Crystal record: Cs4TeSe5 (Cm)

Cs4TeSe5 was derived from Cs2Te3 (Cmc21) by replacing 83.3% of the Te by Se in an ordered pattern.

Method
PBE: plane-wave DFT (VASP), gave the structure
PBE0@PBE: hybrid DFT (GPAW), at the PBE geometry
MACE-MPA-0: machine-learned potential, relaxed for itself

Computing times, on virtual CPUs of a shared server
Method | k-points | One run
PBE (VASP) | 4×4×3 | not given
revTPSS (VASP) | 4×4×3 | not given
PBE0@PBE (GPAW) | 2×2×2 | 72 s on 4 CPUs
MACE-MPA-0 | n/a | under 1 s on 1 CPU
One run is the wall time to compute the 10-atom cell from scratch, at fixed geometry with those k-points, plus any analysis of its bands, orbitals and charges, which differs between methods.

Spin-orbit coupling is left out of the properties listed below, though the crystal holds Te. In PBE, the valence edge lies off the points of symmetry and was only roughly located, which at times puts the hole mass 10% or more off.

Structure
The crystal is monoclinic (Cm). Its primitive cell in extended XYZ format, in Å:
10
Lattice="4.0881 -5.9218 0.0667 4.0881 5.9218 -0.0667 0 -0.0941 8.5037" pbc="T T T"
Se 4.088 -3.529 7.209
Se 1.937 1.85 8.472
Se 6.2 -1.983 4.215
Se 6.24 1.85 8.472
Se 1.977 -1.983 4.215
Te 4.088 3.35 2.589
Cs 4.088 4.7 7.269
Cs 4.088 -4.767 3.229
Cs 4.088 -0.963 1.332
Cs 4.088 0.896 5.534

Properties
Property | Method and value
Band gap (eV) | PBE gives 0.77, PBE0@PBE gives 2.15
Formation energy (eV/atom) | PBE gives −0.852, MACE-MPA-0 gives −0.860
Volume per atom (Å³) | PBE gives 41.17, MACE-MPA-0 gives 41.86
Bulk modulus (GPa) | MACE-MPA-0 gives 12
Harmonic-mean electron mass (m_e) | PBE gives 0.546
Harmonic-mean hole mass (m_e) | PBE gives 2.27

In PBE the gap is nearly direct; the valence edge is mainly Se p and Te p; the conduction edge is mainly Se p.

Stability
At 0 K, MACE-MPA-0 finds no imaginary vibration in a supercell of 80 atoms. Its PBE energy of mixing from Cs2Te3 and Cs2Se3 in the Cc structure is −22 meV/atom.